Relaxed structures from a DFT study of Cl on Te's site in Te (P3121)

They can include metastable forms and reference structures, such as a clean host or a free molecule. Learned potentials proposed many of the starting structures, and made any amorphous part.

A periodic cell (ClTe53, charge +1), relaxed in r2SCAN+rVV10 with forces of up to 0.12 eV/Å left:
54
Lattice="-13.4167 0 0 -6.7084 -11.6192 0 -6.7084 3.8731 11.8911" pbc="T T T"
Te -13.992 -8.838 0.018
Te -11.778 -4.989 0.036
Te -7.325 -4.915 0.002
Te -5.096 -1.065 0.002
Te -16.21 -4.987 0.094
Te -9.542 -1.013 0.073
Te -7.721 -7.745 1.947
Te -12.214 -7.752 2.002
Te -16.651 -7.665 1.978
Te -14.447 -3.852 2.017
Te -9.964 -3.922 2.017
Te -5.538 -3.839 1.979
Te -7.672 0.018 2.005
Te -3.321 0.019 1.995
Cl -12.902 0.039 2.052
Te -13.974 -6.711 3.949
Te -9.454 -6.68 3.88
Te -18.449 -6.63 3.917
Te -16.24 -2.793 3.944
Te -9.47 1.019 3.918
Te -11.706 -2.894 3.978
Te -7.275 -2.793 3.95
Te -5.055 1.059 3.957
Te -14.272 1.213 4.104
Te -14.035 -8.851 5.945
Te -22.831 -8.847 5.907
Te -18.47 -8.757 5.914
Te -16.248 -4.923 5.945
Te -14.104 -0.987 5.921
Te -11.743 -4.956 5.956
Te -20.696 -4.919 5.952
Te -18.479 -1.061 5.975
Te -9.467 -0.998 5.982
Te -12.255 -7.779 7.937
Te -16.69 -7.719 7.899
Te -18.908 -3.86 7.935
Te -9.922 -3.855 7.943
Te -14.474 -3.848 7.922
Te -7.612 0.01 7.93
Te -12.297 0.052 7.928
Te -21.03 -7.737 7.962
Te -16.661 0.001 7.977
Te -22.855 -6.762 9.899
Te -14.051 -6.786 9.899
Te -18.459 -6.693 9.881
Te -20.666 -2.851 9.895
Te -16.218 -2.827 9.883
Te -11.709 -2.787 9.883
Te -18.428 1.004 9.933
Te -14.037 1.097 9.912
Te -9.44 1.068 9.92
Te -7.63 2.613 11.658
Te -16.242 -4.958 11.88
Te -25.134 -4.839 11.874

A periodic cell (ClTe53, charge -1), relaxed in r2SCAN+rVV10:
54
Lattice="-13.4167 0 0 -6.7084 -11.6192 0 -6.7084 3.8731 11.8911" pbc="T T T"
Te -13.996 -8.816 0
Te -11.81 -4.913 0.018
Te -9.553 -1.048 0.039
Te -16.716 -7.699 1.939
Te -14.489 -3.806 1.924
Te -12.201 -7.731 1.983
Te -7.75 -7.73 1.954
Te -9.996 -3.886 2.023
Te -5.505 -3.86 1.972
Te -7.6 -0.003 1.982
Te -3.119 -0.012 1.95
Cl -12.447 0.45 2.521
Te -18.46 -6.712 3.906
Te -13.972 -6.719 3.924
Te -9.502 -6.728 3.909
Te -16.262 -2.798 3.889
Te -7.266 -2.823 3.939
Te -9.313 1.037 3.925
Te -4.966 1.002 3.9
Te -11.758 -2.884 3.971
Te -14.189 1.241 4.162
Te -22.972 -8.889 5.931
Te -13.999 -8.864 5.924
Te -18.455 -8.797 5.932
Te -11.792 -4.979 5.95
Te -20.725 -4.923 5.941
Te -16.279 -4.879 5.902
Te -9.491 -1.043 5.927
Te -18.48 -1.033 5.977
Te -14.08 -0.959 5.959
Te -21.091 -7.773 7.926
Te -12.246 -7.764 7.948
Te -16.636 -7.738 7.914
Te -9.975 -3.877 7.931
Te -18.918 -3.844 7.929
Te -14.504 -3.822 7.909
Te -12.19 0.034 8.002
Te -7.758 0.008 7.956
Te -16.677 0.051 7.991
Te -9.697 0.962 9.847
Te -22.857 -6.784 9.896
Te -18.422 -6.743 9.864
Te -11.82 -2.893 9.871
Te -20.699 -2.834 9.881
Te -16.258 -2.785 9.853
Te -14.046 1.098 9.925
Te -14.018 -6.84 9.959
Te -18.552 1.11 9.95
Te -11.825 -4.953 11.838
Te -9.645 -1.111 11.833
Te -20.742 2.631 11.817
Te -16.259 -4.928 11.872
Te -14.055 -1.032 11.886
Te -11.735 2.78 11.868

A periodic cell (ClTe53, net moment 1 μB), relaxed in r2SCAN+rVV10:
54
Lattice="-13.4167 0 0 -6.7084 -11.6192 0 -6.7084 3.8731 11.8911" pbc="T T T"
Te -13.992 -8.828 0.005
Te -16.294 -4.985 0.008
Te -11.8 -4.941 0.02
Te -7.324 -4.909 0.007
Te -5.037 -1.068 -0.001
Te -9.555 -1.025 0.069
Te -16.685 -7.696 1.967
Te -12.207 -7.746 1.985
Te -7.74 -7.73 1.957
Te -14.502 -3.853 1.959
Te -9.998 -3.903 2.015
Te -5.518 -3.852 1.984
Te -7.653 0.009 1.997
Te -3.207 0.017 1.979
Cl -12.575 0.303 2.395
Te -18.452 -6.678 3.919
Te -13.978 -6.735 3.933
Te -9.485 -6.704 3.904
Te -16.254 -2.803 3.916
Te -7.269 -2.816 3.949
Te -9.41 1.027 3.922
Te -4.999 1.033 3.932
Te -11.754 -2.896 3.966
Te -14.182 1.236 4.142
Te -22.919 -8.856 5.936
Te -14.027 -8.874 5.929
Te -18.47 -8.788 5.933
Te -11.782 -4.976 5.947
Te -20.713 -4.926 5.949
Te -16.262 -4.902 5.926
Te -14.069 -0.953 5.944
Te -9.502 -1.044 5.934
Te -18.47 -1.045 5.978
Te -21.077 -7.753 7.947
Te -12.237 -7.783 7.919
Te -16.666 -7.732 7.905
Te -18.917 -3.856 7.931
Te -9.963 -3.877 7.934
Te -14.495 -3.824 7.909
Te -7.733 -0.005 7.93
Te -16.661 0.028 7.973
Te -12.213 0.046 7.979
Te -9.621 0.991 9.844
Te -22.861 -6.769 9.904
Te -14.025 -6.809 9.902
Te -18.434 -6.717 9.874
Te -11.76 -2.853 9.889
Te -20.69 -2.846 9.884
Te -16.238 -2.794 9.865
Te -18.485 1.06 9.917
Te -14.018 1.1 9.928
Te -7.447 2.655 11.678
Te -16.245 -4.928 11.874
Te -11.771 -4.901 11.879

A periodic cell (ClTe53, charge +1), relaxed in r2SCAN+rVV10 with forces of up to 0.11 eV/Å left:
54
Lattice="-13.4167 0 0 -6.7084 -11.6192 0 -6.7084 3.8731 11.8911" pbc="T T T"
Te -13.963 -8.823 0.011
Te -11.752 -4.97 0.026
Te -16.205 -5.003 0.094
Te -9.528 -1 0.067
Te -7.713 -7.738 1.944
Te -16.632 -7.659 1.97
Te -12.181 -7.737 1.993
Te -9.941 -3.908 2.007
Te -14.441 -3.85 2.001
Te -5.516 -3.83 1.97
Te -7.653 0.03 1.997
Te -3.289 0.03 1.985
Cl -12.816 0.103 2.17
Te -13.952 -6.708 3.938
Te -9.441 -6.684 3.891
Te -18.436 -6.628 3.909
Te -16.224 -2.792 3.937
Te -7.252 -2.785 3.939
Te -9.445 1.035 3.91
Te -5.026 1.074 3.944
Te -11.684 -2.887 3.97
Te -14.206 1.205 4.08
Te -22.836 -8.836 5.917
Te -18.465 -8.761 5.899
Te -14.013 -8.847 5.933
Te -20.677 -4.91 5.943
Te -16.235 -4.923 5.937
Te -11.724 -4.944 5.949
Te -14.083 -0.982 5.906
Te -18.464 -1.047 5.965
Te -9.456 -1.001 5.957
Te -12.224 -7.777 7.92
Te -21.034 -7.727 7.944
Te -16.683 -7.712 7.888
Te -18.884 -3.85 7.924
Te -14.464 -3.836 7.911
Te -9.899 -3.846 7.93
Te -7.611 0.011 7.908
Te -12.271 0.064 7.923
Te -16.64 0.011 7.961
Te -14.036 -6.799 9.87
Te -22.839 -6.748 9.89
Te -18.443 -6.681 9.869
Te -20.642 -2.842 9.886
Te -16.206 -2.812 9.872
Te -11.686 -2.783 9.874
Te -18.405 1.014 9.912
Te -9.479 1.047 9.879
Te -14.018 1.112 9.905
Te -7.649 2.578 11.547
Te -16.232 -4.94 11.872
Te -25.12 -4.831 11.868
Te -14.011 -1.032 11.881
Te -11.78 2.822 11.882

A periodic cell (ClTe53, net moment 1 μB), relaxed in r2SCAN+rVV10 with forces of up to 0.11 eV/Å left:
54
Lattice="-13.4167 0 0 -6.7084 -11.6192 0 -6.7084 3.8731 11.8911" pbc="T T T"
Te -18.494 -8.805 0.016
Te -13.997 -8.849 0.031
Te -9.54 -8.81 0.004
Te -16.299 -5.018 0.037
Te -11.797 -4.958 0.04
Te -7.321 -4.924 0.029
Te -5.035 -1.084 0.026
Te -9.556 -1.047 0.096
Te -12.214 -7.76 2.008
Te -16.691 -7.719 1.996
Te -7.753 -7.728 1.981
Te -14.504 -3.875 1.982
Te -9.994 -3.925 2.039
Te -5.517 -3.865 2.009
Te -7.654 -0.011 2.023
Te -3.209 0.008 2.002
Cl -12.572 0.377 2.366
Te -18.454 -6.691 3.943
Te -9.499 -6.706 3.929
Te -16.252 -2.818 3.938
Te -9.415 1.007 3.945
Te -13.986 -6.749 3.955
Te -11.75 -2.911 3.987
Te -7.267 -2.83 3.973
Te -4.996 1.02 3.957
Te -14.186 1.256 4.16
Te -22.92 -8.864 5.962
Te -14.029 -8.891 5.95
Te -18.463 -8.798 5.957
Te -11.787 -4.993 5.971
Te -20.711 -4.937 5.976
Te -16.261 -4.912 5.951
Te -18.465 -1.059 6
Te -9.495 -1.065 5.959
Te -14.054 -0.939 5.951
Te -12.235 -7.797 7.938
Te -16.661 -7.745 7.935
Te -14.488 -3.833 7.931
Te -21.077 -7.765 7.974
Te -18.914 -3.868 7.961
Te -9.959 -3.905 7.962
Te -16.653 0.014 7.992
Te -12.206 0.035 8.003
Te -7.733 -0.025 7.959
Te -22.868 -6.787 9.934
Te -14.019 -6.829 9.932
Te -18.431 -6.732 9.901
Te -20.693 -2.864 9.912
Te -11.756 -2.892 9.919
Te -16.232 -2.803 9.886
Te -18.478 1.047 9.94
Te -9.623 0.965 9.874
Te -14.014 1.087 9.948
Te -7.444 2.629 11.698

A periodic cell (ClTe53, charge -1), relaxed in r2SCAN+rVV10:
54
Lattice="-13.4167 0 0 -6.7084 -11.6192 0 -6.7084 3.8731 11.8911" pbc="T T T"
Te -11.803 -4.912 0.016
Te -9.544 -1.038 0.038
Te -16.702 -7.714 1.949
Te -14.472 -3.807 1.925
Te -3.094 -0.005 1.931
Te -12.21 -7.731 1.981
Te -7.763 -7.709 1.959
Te -10 -3.863 2.009
Te -5.505 -3.848 1.969
Te -7.619 -0.005 1.977
Cl -12.408 0.532 2.519
Te -18.449 -6.699 3.903
Te -13.97 -6.72 3.93
Te -9.516 -6.683 3.908
Te -16.236 -2.787 3.884
Te -7.26 -2.814 3.941
Te -9.313 1.04 3.934
Te -4.957 1.009 3.884
Te -11.758 -2.875 3.957
Te -14.192 1.3 4.159
Te -22.97 -8.862 5.93
Te -13.995 -8.861 5.928
Te -18.443 -8.763 5.944
Te -20.715 -4.915 5.946
Te -16.265 -4.874 5.904
Te -9.508 -1.046 5.924
Te -14.055 -0.894 5.948
Te -11.799 -4.963 5.952
Te -18.46 -1.024 5.965
Te -21.107 -7.764 7.946
Te -12.238 -7.761 7.943
Te -16.61 -7.728 7.917
Te -9.986 -3.882 7.934
Te -18.917 -3.836 7.931
Te -14.5 -3.82 7.901
Te -7.767 0.01 7.945
Te -16.691 0.068 7.981
Te -12.194 0.061 7.986
Te -16.246 -2.773 9.844
Te -9.67 0.96 9.849
Te -22.874 -6.759 9.909
Te -18.409 -6.726 9.854
Te -11.812 -2.92 9.882
Te -20.7 -2.826 9.882
Te -14.027 1.1 9.913
Te -13.998 -6.844 9.972
Te -18.558 1.125 9.961
Te -9.634 -1.102 11.833
Te -11.824 -4.964 11.861
Te -20.703 -4.944 11.89
Te -16.252 -4.913 11.867
Te -14.046 -1.02 11.884
Te -20.7 2.632 11.856
Te -11.71 2.799 11.865

A periodic cell (ClTe53, charge -1), relaxed in r2SCAN+rVV10:
54
Lattice="-13.4167 0 0 -6.7084 -11.6192 0 -6.7084 3.8731 11.8911" pbc="T T T"
Te -11.822 -4.898 0.025
Te -7.352 -4.917 0.019
Te -9.562 -1.037 0.034
Te -16.725 -7.732 1.945
Te -14.491 -3.813 1.937
Te -3.092 -0.031 1.941
Te -7.75 -7.78 1.964
Te -12.217 -7.738 1.978
Te -10.029 -3.856 2.024
Te -5.523 -3.858 1.991
Te -7.624 -0.005 1.976
Cl -12.399 0.354 2.591
Te -18.467 -6.733 3.909
Te -13.975 -6.715 3.921
Te -9.496 -6.746 3.907
Te -16.253 -2.805 3.902
Te -4.964 0.987 3.887
Te -9.312 1.062 3.926
Te -11.785 -2.87 3.986
Te -7.281 -2.821 3.955
Te -14.186 1.191 4.189
Te -22.963 -8.913 5.922
Te -13.999 -8.854 5.918
Te -18.462 -8.81 5.949
Te -16.284 -4.902 5.912
Te -9.525 -1.017 5.924
Te -11.798 -4.962 5.952
Te -20.737 -4.928 5.955
Te -18.484 -1.031 5.977
Te -14.091 -0.982 6.012
Te -21.109 -7.798 7.946
Te -16.626 -7.753 7.911
Te -12.241 -7.771 7.933
Te -10.004 -3.865 7.939
Te -18.943 -3.849 7.937
Te -14.516 -3.841 7.912
Te -7.783 0.016 7.949
Te -12.205 0.025 8.043
Te -16.707 0.054 7.998
Te -9.695 0.975 9.85
Te -22.875 -6.77 9.897
Te -18.423 -6.751 9.855
Te -14.006 -6.824 9.946
Te -11.827 -2.909 9.892
Te -20.711 -2.827 9.887
Te -16.259 -2.803 9.863
Te -18.579 1.134 9.96
Te -14.06 1.074 9.953
Te -20.728 2.681 11.825
Te -16.259 -4.952 11.874
Te -11.82 -4.999 11.866
Te -20.708 -4.949 11.887
Te -9.64 -1.09 11.851
Te -11.727 2.783 11.869

A periodic cell (ClTe116, charge +1), relaxed in r2SCAN+rVV10:
117
Lattice="11.1806 11.6192 5.9455 -11.1806 11.6192 -5.9455 -6.7084 11.6192 11.8911" pbc="T T T"
Cl -10.631 11.636 -3.87
Te -5.059 8.782 -1.976
Te -7.325 12.651 -2.007
Te -9.538 16.545 -1.983
Te -5.065 16.536 -1.986
Te -0.903 21.989 -0.257
Te -5.061 6.704 -0.007
Te -0.599 6.729 -0.006
Te -7.289 10.614 -0.022
Te -2.813 10.596 -0.011
Te -0.588 14.45 -0.002
Te -9.52 14.48 -0.001
Te -5.093 14.451 -0.035
Te -7.315 18.331 0.006
Te -11.769 18.351 0.002
Te -2.794 18.227 0.089
Te -1.043 3.874 1.94
Te 3.431 3.89 1.983
Te -3.277 7.724 1.988
Te 1.174 7.754 1.984
Te -5.502 11.622 1.963
Te -1.036 11.624 1.978
Te 3.421 11.614 1.979
Te -12.106 15.489 1.987
Te -7.729 15.495 1.97
Te -3.3 15.505 1.952
Te 1.196 15.476 1.986
Te -1.032 19.341 2.009
Te -14.411 19.367 1.993
Te -10.011 19.384 2.005
Te -5.539 19.358 1.993
Te 3.455 19.351 1.982
Te -3.326 23.23 1.977
Te -2.8 4.95 3.891
Te -7.288 12.663 3.943
Te 3.895 16.517 3.949
Te 1.663 20.401 3.937
Te -5.061 8.776 3.971
Te -0.601 8.795 3.965
Te 3.842 8.788 3.975
Te 1.643 12.644 3.967
Te 6.105 12.649 3.961
Te -2.814 12.653 3.971
Te -9.536 16.523 3.965
Te -5.07 16.548 3.972
Te -0.59 16.504 3.969
Te -11.802 20.415 3.992
Te -7.311 20.392 3.982
Te -2.829 20.399 3.968
Te -5.091 24.267 3.96
Te -0.853 24.442 4.132
Te -7.286 10.597 5.916
Te 6.077 10.582 5.946
Te -9.525 14.445 5.942
Te 8.341 14.44 5.928
Te 3.877 14.455 5.934
Te -11.771 18.323 5.949
Te -7.296 18.316 5.949
Te -2.804 18.342 5.945
Te 1.656 18.373 5.916
Te -5.064 22.199 5.943
Te -2.707 26.037 5.875
Te -7.32 26.076 5.936
Te -2.817 10.597 5.959
Te 1.64 10.583 5.952
Te -5.041 14.481 5.951
Te -0.58 14.462 5.964
Te -14.06 22.23 5.994
Te -9.528 22.198 5.953
Te -0.646 22.283 5.972
Te -5.503 11.603 7.905
Te 3.431 11.607 7.933
Te -7.74 15.463 7.936
Te -3.259 15.492 7.941
Te 1.213 15.509 7.93
Te 5.66 15.484 7.913
Te -5.514 19.336 7.936
Te -9.994 19.359 7.932
Te -1.014 19.385 7.915
Te 3.448 19.375 7.916
Te -12.247 23.243 7.928
Te -7.741 23.236 7.928
Te -3.284 23.23 7.932
Te 1.195 23.25 7.923
Te -9.989 27.118 7.924
Te -5.537 27.09 7.918
Te -1.042 11.622 7.953
Te -7.359 12.555 9.856
Te -2.828 12.638 9.942
Te 1.65 12.638 9.918
Te -9.53 16.511 9.906
Te -0.557 16.544 9.922
Te 3.886 16.53 9.902
Te -7.3 20.4 9.902
Te -2.82 20.391 9.902
Te 1.666 20.412 9.903
Te -9.529 24.273 9.901
Te -5.071 24.268 9.916
Te -0.588 24.27 9.909
Te -7.281 28.135 9.92
Te -2.776 28.098 9.885
Te -5.033 31.976 9.905
Te -5.048 16.494 9.951
Te -5.048 14.448 11.926
Te -0.583 14.473 11.892
Te -2.815 18.337 11.881
Te 6.13 18.329 11.896
Te 1.698 18.38 11.905
Te -5.067 22.2 11.888
Te -0.61 22.198 11.873
Te -2.809 26.059 11.883
Te -5.025 29.913 11.894
Te 3.566 19.361 13.847
Te -1.079 19.395 13.89
Te 1.177 23.237 13.855
Te -1.026 27.095 13.867
Te 1.765 20.417 15.917

A periodic cell (ClTe116, net moment 1 μB), relaxed in r2SCAN+rVV10:
117
Lattice="11.1806 11.6192 5.9455 -11.1806 11.6192 -5.9455 -6.7084 11.6192 11.8911" pbc="T T T"
Cl -10.416 11.86 -3.533
Te -5.062 8.779 -1.974
Te -7.239 12.668 -1.988
Te -9.539 16.534 -1.981
Te -5.083 16.5 -1.983
Te -0.705 22.066 -0.189
Te -5.059 6.712 0.003
Te -0.593 6.722 -0.001
Te -7.269 10.624 -0.019
Te -2.812 10.591 -0.001
Te -5.086 14.417 -0.016
Te -9.53 14.475 0.007
Te -0.601 14.456 0.011
Te -11.764 18.341 0.005
Te -7.308 18.324 0.008
Te -2.854 18.262 0.014
Te -3.217 23.213 1.949
Te -1.046 3.877 1.967
Te 3.425 3.887 1.978
Te -3.272 7.733 1.993
Te 1.198 7.741 1.98
Te -5.498 11.617 1.985
Te -1.034 11.617 1.988
Te 3.429 11.607 1.98
Te -12.175 15.489 1.993
Te -7.73 15.489 1.978
Te -3.299 15.479 1.974
Te 1.19 15.483 1.99
Te -5.519 19.346 1.988
Te -14.474 19.377 2.01
Te -10.012 19.379 2.006
Te -1.049 19.355 1.956
Te 3.424 19.354 1.984
Te -2.825 4.936 3.925
Te -2.825 20.398 3.943
Te 1.655 20.399 3.949
Te -5.037 24.246 3.932
Te -5.062 8.768 3.975
Te -0.587 8.777 3.968
Te 3.879 8.772 3.976
Te -7.297 12.645 3.96
Te -2.816 12.646 3.977
Te 1.647 12.641 3.967
Te 6.13 12.631 3.97
Te -9.54 16.524 3.958
Te -5.066 16.518 3.975
Te -0.591 16.524 3.965
Te 3.89 16.51 3.958
Te -11.81 20.416 3.989
Te -7.294 20.389 3.975
Te -0.807 24.477 4.164
Te -7.304 10.567 5.926
Te 1.647 10.579 5.948
Te 3.882 14.449 5.942
Te 8.351 14.448 5.938
Te -9.537 14.46 5.943
Te -11.779 18.331 5.947
Te -7.304 18.321 5.946
Te -2.829 18.34 5.925
Te 1.645 18.367 5.915
Te -9.522 22.191 5.944
Te -5.053 22.208 5.935
Te -7.313 26.072 5.937
Te -2.808 26.056 5.922
Te -2.811 10.578 5.959
Te 6.137 10.567 5.951
Te -5.06 14.454 5.951
Te -0.584 14.474 5.953
Te -14.067 22.24 6.007
Te -0.648 22.295 5.987
Te -5.509 11.579 7.898
Te 3.444 11.603 7.925
Te -7.76 15.488 7.923
Te -3.284 15.482 7.934
Te 1.2 15.513 7.928
Te 5.667 15.483 7.917
Te -5.514 19.334 7.934
Te -9.995 19.358 7.929
Te -1.049 19.374 7.911
Te 3.431 19.371 7.917
Te -12.212 23.233 7.924
Te -7.736 23.227 7.925
Te -3.293 23.245 7.944
Te 1.183 23.256 7.944
Te -10.003 27.104 7.917
Te -5.563 27.11 7.938
Te -1.049 11.618 7.954
Te -7.329 12.548 9.885
Te -2.845 12.634 9.943
Te 1.663 12.632 9.91
Te -9.542 16.515 9.909
Te -5.079 16.471 9.936
Te -0.602 16.526 9.91
Te 3.884 16.518 9.904
Te -7.3 20.391 9.905
Te -2.831 20.387 9.905
Te 1.635 20.389 9.897
Te -9.524 24.263 9.903
Te -5.089 24.273 9.921
Te -0.602 24.268 9.934
Te -7.327 28.146 9.93
Te -2.814 28.127 9.894
Te -5.133 32.041 9.93
Te -5.069 14.447 11.916
Te -0.6 14.454 11.882
Te -2.823 18.334 11.885
Te 1.625 18.316 11.864
Te 6.119 18.338 11.913
Te -5.068 22.2 11.894
Te -0.597 22.188 11.891
Te -2.828 26.073 11.888
Te -5.066 29.951 11.889
Te 3.406 19.335 13.863
Te -1.021 19.36 13.895
Te 1.206 23.225 13.872
Te -1.035 27.089 13.872
Te 1.581 20.337 15.839

A periodic cell (ClTe116, charge +1), relaxed in r2SCAN+rVV10:
117
Lattice="11.1806 11.6192 5.9455 -11.1806 11.6192 -5.9455 -6.7084 11.6192 11.8911" pbc="T T T"
Cl -10.625 11.661 -3.8
Te -5.061 8.789 -1.983
Te -7.312 12.659 -2.004
Te -9.542 16.546 -1.985
Te -5.062 16.544 -1.988
Te -0.943 21.96 -0.317
Te -5.052 6.713 0.002
Te -0.598 6.726 0.003
Te -7.279 10.61 -0.017
Te -2.806 10.592 -0.004
Te -0.588 14.444 0.009
Te -9.519 14.467 -0.005
Te -5.094 14.45 -0.032
Te -11.766 18.348 0.008
Te -7.319 18.325 0.017
Te -2.794 18.209 0.105
Te -1.037 3.871 1.946
Te 3.435 3.888 1.987
Te -3.267 7.73 1.995
Te 1.185 7.754 1.989
Te -5.498 11.62 1.969
Te -1.026 11.616 1.986
Te 3.431 11.611 1.98
Te -12.117 15.48 1.982
Te -7.733 15.492 1.971
Te -3.296 15.507 1.956
Te 1.202 15.475 1.99
Te -5.532 19.349 1.996
Te -1.03 19.334 2.016
Te 3.455 19.345 1.98
Te -14.413 19.364 1.998
Te -10.01 19.38 2.013
Te -3.31 23.227 1.978
Te -2.802 4.94 3.905
Te -7.292 12.673 3.935
Te 3.901 16.519 3.945
Te 1.671 20.405 3.936
Te -5.084 24.27 3.95
Te -5.066 8.783 3.965
Te -0.598 8.799 3.963
Te 3.853 8.793 3.98
Te -2.814 12.655 3.968
Te 1.648 12.651 3.965
Te 6.107 12.659 3.954
Te -9.534 16.531 3.964
Te -0.586 16.514 3.971
Te -5.071 16.56 3.97
Te -11.806 20.419 3.989
Te -7.306 20.401 3.977
Te -2.836 20.401 3.964
Te -0.823 24.437 4.102
Te -7.285 10.594 5.912
Te -9.525 14.444 5.946
Te 8.342 14.445 5.936
Te 3.882 14.455 5.94
Te -7.291 18.317 5.948
Te 1.662 18.375 5.915
Te -5.053 22.205 5.946
Te -2.717 26.03 5.885
Te -7.311 26.072 5.939
Te -2.811 10.594 5.966
Te 1.643 10.583 5.957
Te 6.079 10.59 5.958
Te -5.039 14.485 5.952
Te -0.575 14.458 5.969
Te -11.77 18.32 5.952
Te -2.806 18.339 5.95
Te -14.064 22.238 5.999
Te -9.526 22.195 5.956
Te -0.638 22.276 5.965
Te -5.495 11.592 7.891
Te 3.435 11.604 7.933
Te -7.738 15.461 7.934
Te -3.254 15.489 7.942
Te 1.217 15.515 7.931
Te 5.667 15.483 7.915
Te -5.509 19.334 7.938
Te -9.987 19.357 7.932
Te -1.014 19.38 7.916
Te 3.446 19.374 7.916
Te -12.241 23.237 7.932
Te -7.735 23.233 7.929
Te -3.274 23.229 7.936
Te 1.196 23.247 7.921
Te -9.976 27.115 7.926
Te -5.536 27.091 7.925
Te -1.04 11.619 7.965
Te -7.369 12.552 9.831
Te 1.656 12.644 9.919
Te -2.84 12.652 9.937
Te -9.53 16.519 9.904
Te -5.055 16.489 9.939
Te 3.888 16.534 9.901
Te -0.555 16.555 9.918
Te -7.296 20.405 9.9
Te -2.82 20.397 9.901
Te 1.665 20.418 9.9
Te -9.531 24.277 9.897
Te -5.07 24.275 9.911
Te -0.59 24.282 9.908
Te -7.281 28.141 9.923
Te -2.778 28.105 9.88
Te -5.037 31.987 9.902
Te -5.04 14.45 11.927
Te -0.585 14.476 11.901
Te -2.818 18.331 11.876
Te 6.125 18.332 11.9
Te 1.7 18.378 11.908
Te -5.064 22.201 11.894
Te -0.613 22.197 11.872
Te -2.808 26.06 11.887
Te -5.026 29.916 11.894
Te 3.57 19.353 13.846
Te 1.174 23.238 13.845
Te -1.082 19.391 13.888
Te -1.02 27.092 13.866
Te 1.724 20.403 15.888

A periodic cell (ClTe116, charge -1), relaxed in r2SCAN+rVV10:
117
Lattice="11.1806 11.6192 5.9455 -11.1806 11.6192 -5.9455 -6.7084 11.6192 11.8911" pbc="T T T"
Cl -10.244 12.127 -3.334
Te -5.039 8.781 -1.975
Te -7.122 12.68 -1.975
Te -9.523 16.539 -1.983
Te -5.084 16.489 -1.992
Te -5.051 6.714 0.013
Te -0.6 6.717 -0.002
Te -7.227 10.63 -0.007
Te -2.799 10.592 0.006
Te -5.054 14.399 -0.001
Te -9.511 14.476 0.008
Te -0.593 14.473 0.018
Te -11.758 18.329 0.008
Te -7.307 18.313 0.011
Te -2.881 18.277 -0.031
Te -0.542 22.056 -0.011
Te -1.033 19.373 1.93
Te -3.094 23.153 1.881
Te -1.053 3.891 1.986
Te 3.432 3.876 1.972
Te -3.259 7.739 2
Te 1.219 7.729 1.965
Te -5.466 11.618 2.005
Te -1.018 11.615 1.993
Te 3.443 11.604 1.98
Te -12.212 15.483 1.98
Te -7.706 15.48 1.983
Te -3.276 15.478 1.989
Te 1.207 15.484 1.993
Te -5.497 19.328 1.978
Te -14.517 19.41 2.038
Te -10.01 19.374 1.999
Te 3.436 19.351 1.988
Te -2.848 4.953 3.942
Te -9.531 16.526 3.944
Te -2.8 20.417 3.922
Te 1.669 20.416 3.944
Te -4.98 24.222 3.891
Te -5.058 8.78 3.986
Te -0.571 8.768 3.966
Te 3.883 8.764 3.968
Te -7.284 12.638 3.974
Te -2.807 12.649 3.979
Te 1.658 12.648 3.964
Te 6.138 12.631 3.967
Te -5.06 16.499 3.97
Te 3.903 16.514 3.96
Te -0.578 16.553 3.953
Te -11.803 20.428 3.982
Te -7.276 20.373 3.964
Te -0.817 24.546 4.205
Te -7.308 10.55 5.947
Te 1.654 10.577 5.949
Te 6.168 10.551 5.943
Te 8.362 14.441 5.945
Te -9.524 14.461 5.943
Te -0.584 14.488 5.946
Te -11.769 18.339 5.943
Te -7.29 18.309 5.949
Te -2.831 18.35 5.913
Te 1.663 18.383 5.91
Te -9.493 22.181 5.937
Te -5.033 22.209 5.913
Te -7.299 26.072 5.934
Te -2.884 26.067 5.939
Te -2.806 10.571 5.966
Te -5.054 14.438 5.964
Te 3.89 14.452 5.95
Te -14.04 22.241 6.02
Te -0.638 22.329 5.99
Te -5.528 11.562 7.95
Te 3.472 11.595 7.918
Te -7.749 15.475 7.929
Te -3.277 15.471 7.941
Te 1.198 15.516 7.925
Te 5.681 15.48 7.921
Te -9.975 19.349 7.922
Te -5.5 19.338 7.93
Te -1.052 19.377 7.907
Te 3.435 19.379 7.928
Te -12.133 23.22 7.914
Te -7.709 23.226 7.916
Te -3.289 23.253 7.935
Te -9.994 27.091 7.915
Te -5.566 27.116 7.947
Te -1.043 11.614 7.952
Te 1.192 23.264 7.951
Te -2.842 12.63 9.944
Te 1.685 12.629 9.903
Te -9.539 16.515 9.904
Te -5.087 16.455 9.934
Te -0.62 16.53 9.897
Te 3.887 16.521 9.905
Te -7.29 20.392 9.897
Te -2.823 20.391 9.905
Te 1.625 20.386 9.897
Te -9.494 24.27 9.898
Te -5.083 24.284 9.916
Te -0.599 24.276 9.938
Te -7.339 28.172 9.933
Te -2.825 28.163 9.884
Te -7.31 12.518 9.967
Te -5.235 32.096 9.996
Te -5.098 14.424 11.896
Te -0.599 14.448 11.867
Te -2.817 18.326 11.897
Te 1.618 18.296 11.86
Te 6.124 18.35 11.94
Te -5.054 22.201 11.894
Te -0.574 22.207 11.911
Te -2.822 26.086 11.884
Te -5.088 29.97 11.909
Te -0.988 19.347 13.901
Te 3.372 19.341 13.877
Te 1.246 23.221 13.899
Te -1.027 27.092 13.865
Te 1.526 20.327 15.819
